Relaxed structures: Rh3Ir5

In Rh3Ir5, every Ir atom was replaced by Co, Ni, Cu or Au. Each began in the structure of Rh3Ir5, and the atoms and the lattice relaxed within its symmetry.

Rh3Ir5 (I-4m2), relaxed in PBEsol (VASP):
{"group": "I-4m2", "cell": {"a": 3.812, "c": 15.254}, "sites": [["Ir", "2b", 0, 0, 0.5], ["Ir", "4e", 0, 0, 0.2492], ["Ir", "4f", 0, 0.5, 0.6242], ["Rh", "2a", 0, 0, 0], ["Rh", "4f", 0, 0.5, 0.1261]]}

Rh3Co5 (I-4m2), held on the lattice of Rh3Ir5, spin-polarized, relaxed in PBEsol (VASP):
{"group": "I-4m2", "cell": {"a": 3.812, "c": 15.254}, "sites": [["Co", "2b", 0, 0, 0.5], ["Co", "4e", 0, 0, 0.2508], ["Co", "4f", 0, 0.5, 0.6295], ["Rh", "2a", 0, 0, 0], ["Rh", "4f", 0, 0.5, 0.1288]]}
